Relaxed structures: BaTiAs2O8

In BaTiAs2O8, every Ti atom was replaced by Ge, Zr or Hf. Each began in the structure of BaTiAs2O8, and the atoms and the lattice relaxed within its symmetry.

BaTiAs2O8 (C2/m), relaxed in vdW-DF2 (VASP):
{"group": "C2/m", "cell": {"a": 8.56, "b": 5.587, "c": 7.98, "beta": 94.12}, "sites": [["As", "4i", 0.1305, 0.5, 0.2937], ["Ba", "2a", 0, 0, 0], ["O", "4i", 0.1887, 0.5, 0.0929], ["O", "4i", 0.2253, 0, 0.5416], ["O", "8j", 0.0128, 0.2459, 0.3163], ["Ti", "2c", 0, 0, 0.5]]}

BaGeAs2O8 (C2/m), relaxed in vdW-DF2 (VASP):
{"group": "C2/m", "cell": {"a": 8.309, "b": 5.493, "c": 7.996, "beta": 94.8}, "sites": [["As", "4i", 0.1294, 0.5, 0.3039], ["Ba", "2a", 0, 0, 0], ["Ge", "2c", 0, 0, 0.5], ["O", "4i", 0.1856, 0.5, 0.1027], ["O", "4i", 0.2303, 0, 0.5217], ["O", "8j", 0.0035, 0.2418, 0.3184]]}

BaZrAs2O8 (C2/m), relaxed in vdW-DF2 (VASP):
{"group": "C2/m", "cell": {"a": 8.811, "b": 5.734, "c": 8.139, "beta": 93.26}, "sites": [["As", "4i", 0.1317, 0.5, 0.2808], ["Ba", "2a", 0, 0, 0], ["O", "4i", 0.1936, 0.5, 0.0856], ["O", "4i", 0.2322, 0, 0.557], ["O", "8j", 0.0195, 0.2507, 0.3059], ["Zr", "2c", 0, 0, 0.5]]}

BaHfAs2O8 (C2/m), relaxed in vdW-DF2 (VASP):
{"group": "C2/m", "cell": {"a": 8.784, "b": 5.703, "c": 8.116, "beta": 93.35}, "sites": [["As", "4i", 0.1319, 0.5, 0.2833], ["Ba", "2a", 0, 0, 0], ["Hf", "2c", 0, 0, 0.5], ["O", "4i", 0.1927, 0.5, 0.0869], ["O", "4i", 0.2316, 0, 0.5544], ["O", "8j", 0.019, 0.2497, 0.3081]]}

BaZrAs2O8 (C2/m), held on the lattice of BaTiAs2O8, relaxed in vdW-DF2 (VASP):
{"group": "C2/m", "cell": {"a": 8.56, "b": 5.587, "c": 7.98, "beta": 94.12}, "sites": [["As", "4i", 0.126, 0.5, 0.2781], ["Ba", "2a", 0, 0, 0], ["O", "4i", 0.1897, 0.5, 0.0806], ["O", "4i", 0.2414, 0, 0.5481], ["O", "8j", 0.0075, 0.2498, 0.3005], ["Zr", "2c", 0, 0, 0.5]]}
